Crystal record: W2TiVS5Te3 (Cm)

This crystal was modelled from W2V2S5Te3 (Cm; itself made from WS2 by substitution) by replacing 50% of the V by Ti in an ordered pattern.

How was it computed?
The geometry is from r2SCAN+D3(BJ) (our DFT code, 500 eV cutoff) under symmetry constraints. Single-point runs followed with LDA (VASP). Values from PBE+D3(BJ) (our DFT code) follow a separate relaxation.

Computing times, on virtual CPUs of a shared Intel Xeon (Granite Rapids) server
Method | k-points | One run
r2SCAN+D3(BJ) (our DFT code) | 10×6×10 | 2.3 min on 12 CPUs
r2SCAN+D3(BJ) (VASP) | 10×6×10 | not given
PBE+D3(BJ) (our DFT code) | 10×6×10 | 4 min on 4 CPUs
r2SCAN+rVV10 (VASP) | 10×6×10 | not given
One run is the wall time to compute the 12-atom cell from scratch, at fixed geometry with those k-points, plus any analysis of its bands, orbitals and charges, which differs between methods.

The density of states is a broadened average over interpolated bands, and can be 20% or more from the value at the Fermi level itself. The orbitals' densities at the program's own Fermi level add up to more than the r2SCAN+D3(BJ) density of states. Two such values in three are over 10% too low, and some by half. The formation energy's elemental references include the S8 molecule.

Where are the atoms?
data_W2TiVS5Te3
_symmetry_space_group_name_H-M 'Cm'
_symmetry_Int_Tables_number 8
_cell_length_a 25.796
_cell_length_b 3.34
_cell_length_c 5.811
_cell_angle_alpha 90
_cell_angle_beta 97.56
_cell_angle_gamma 90
loop_
_atom_site_label
_atom_site_fract_x
_atom_site_fract_y
_atom_site_fract_z
S1 0.5599 0 0.3645
S2 0.4339 0 0.6295
S3 0.6809 0 0.435
S4 0.8255 0 0.0773
S5 0.9416 0 0.1412
Ti1 0.1205 0 0.5344
V1 0.883 0 0.4292
Te1 0.3099 0 0.5603
Te2 0.0495 0 0.8545
Te3 0.1919 0 0.9393
W1 0.6202 0 0.0857
W2 0.3833 0 0.9492

What is known of its stability?
Its r2SCAN+D3(BJ) energy of mixing from W2V2S5Te3 and W2Ti2S5Te3 in the Cm structure is +4 meV/atom.

What does the calculation predict?
Property | Method and value
Formation energy (eV/atom) | r2SCAN+D3(BJ) gives −0.769, PBE+D3(BJ) gives −0.718
Volume per atom (Å³) | r2SCAN+D3(BJ) gives 20.68, PBE+D3(BJ) gives 19.66
Density of states within 0.4 eV of E_F (states/eV per atom) | r2SCAN+D3(BJ) gives 0.43, PBE+D3(BJ) gives 0.52, LDA gives 0.52

It has no band gap in r2SCAN+D3(BJ).